TaRuN (P4/nmm)

The starting structure is that of TaMoN (P4/nmm), with Mo replaced by Ru.

PBE: plane-wave DFT (VASP), gave the structure
PET-MAD-S 1.6: machine-learned potential, relaxed for itself

Computing times, on virtual CPUs of a shared server
Method | k-points | One run
PBE (VASP) | 13×13×5 | 2 min on 1 CPU
PET-MAD-S 1.6 | n/a | under 1 s on 1 CPU
One run is the wall time to compute the 6-atom cell from scratch, at fixed geometry with those k-points, plus any analysis of its bands, orbitals and charges, which differs between methods.

The density of states is a broadened average over interpolated bands, and can be 20% or more from the value at the Fermi level itself.

Property | Method and value
Formation energy (eV/atom) | PBE gives −0.567, PET-MAD-S 1.6 gives −0.732
Volume per atom (Å³) | PBE gives 12.16, PET-MAD-S 1.6 gives 11.92
Bulk modulus (GPa) | PBE gives 293, PET-MAD-S 1.6 gives 264
Density of states at E_F (states/eV per atom) | PBE gives 0.73
Shear modulus (GPa) | PBE gives 152, PET-MAD-S 1.6 gives 156
Highest phonon at Γ (cm⁻¹) | PBE gives 551, PET-MAD-S 1.6 gives 670

It has no band gap in PBE, and the states at the Fermi level are mainly Ru d.

At 0 K, PBE finds no imaginary vibration at the zone centre.

The crystal is tetragonal (P4/nmm). Its primitive cell in POSCAR format:
TaRuN
1.0
3.0231 0 0
0 3.0231 0
0 0 7.981
N Ru Ta
2 2 2
Direct
0 0.5 0.3818
0.5 0 0.6182
0.5 0 0.885
0 0.5 0.115
0 0.5 0.6653
0.5 0 0.3347